Relaxed structures: Ru2Ir9Co

Hydrostatic pressure was applied to Ru2Ir9Co. The atoms and the lattice relaxed at each pressure.

Ru2Ir9Co (P4/mmm), spin-polarized, relaxed in r2SCAN (VASP):
{"group": "P4/mmm", "cell": {"a": 3.823, "c": 11.452}, "sites": [["Co", "1a", 0, 0, 0], ["Ir", "1c", 0.5, 0.5, 0], ["Ir", "2e", 0, 0.5, 0.5], ["Ir", "2h", 0.5, 0.5, 0.3337], ["Ir", "4i", 0, 0.5, 0.1651], ["Ru", "2g", 0, 0, 0.3291]]}

Ru2Ir9Co (P4/mmm), at 1.5 GPa, spin-polarized, relaxed in r2SCAN (VASP):
{"group": "P4/mmm", "cell": {"a": 3.818, "c": 11.435}, "sites": [["Co", "1a", 0, 0, 0], ["Ir", "1c", 0.5, 0.5, 0], ["Ir", "2e", 0, 0.5, 0.5], ["Ir", "2h", 0.5, 0.5, 0.3336], ["Ir", "4i", 0, 0.5, 0.165], ["Ru", "2g", 0, 0, 0.3291]]}

Ru2Ir9Co (P4/mmm), at 1.5 GPa, spin-polarized, relaxed in PBEsol (VASP):
{"group": "P4/mmm", "cell": {"a": 3.79, "c": 11.361}, "sites": [["Co", "1a", 0, 0, 0], ["Ir", "1c", 0.5, 0.5, 0], ["Ir", "2e", 0, 0.5, 0.5], ["Ir", "2h", 0.5, 0.5, 0.3332], ["Ir", "4i", 0, 0.5, 0.1645], ["Ru", "2g", 0, 0, 0.3286]]}

Ru2Ir9Co (P4/mmm), at 3 GPa, spin-polarized, relaxed in r2SCAN (VASP):
{"group": "P4/mmm", "cell": {"a": 3.813, "c": 11.419}, "sites": [["Co", "1a", 0, 0, 0], ["Ir", "1c", 0.5, 0.5, 0], ["Ir", "2e", 0, 0.5, 0.5], ["Ir", "2h", 0.5, 0.5, 0.3336], ["Ir", "4i", 0, 0.5, 0.165], ["Ru", "2g", 0, 0, 0.3292]]}

Ru2Ir9Co (P4/mmm), at 3 GPa, spin-polarized, relaxed in PBEsol (VASP):
{"group": "P4/mmm", "cell": {"a": 3.785, "c": 11.346}, "sites": [["Co", "1a", 0, 0, 0], ["Ir", "1c", 0.5, 0.5, 0], ["Ir", "2e", 0, 0.5, 0.5], ["Ir", "2h", 0.5, 0.5, 0.3331], ["Ir", "4i", 0, 0.5, 0.1645], ["Ru", "2g", 0, 0, 0.3286]]}

Ru2Ir9Co (P4/mmm), at 4.5 GPa, spin-polarized, relaxed in r2SCAN (VASP):
{"group": "P4/mmm", "cell": {"a": 3.807, "c": 11.403}, "sites": [["Co", "1a", 0, 0, 0], ["Ir", "1c", 0.5, 0.5, 0], ["Ir", "2e", 0, 0.5, 0.5], ["Ir", "2h", 0.5, 0.5, 0.3336], ["Ir", "4i", 0, 0.5, 0.1649], ["Ru", "2g", 0, 0, 0.3292]]}

Ru2Ir9Co (P4/mmm), at 4.5 GPa, spin-polarized, relaxed in PBEsol (VASP):
{"group": "P4/mmm", "cell": {"a": 3.78, "c": 11.331}, "sites": [["Co", "1a", 0, 0, 0], ["Ir", "1c", 0.5, 0.5, 0], ["Ir", "2e", 0, 0.5, 0.5], ["Ir", "2h", 0.5, 0.5, 0.3331], ["Ir", "4i", 0, 0.5, 0.1644], ["Ru", "2g", 0, 0, 0.3287]]}
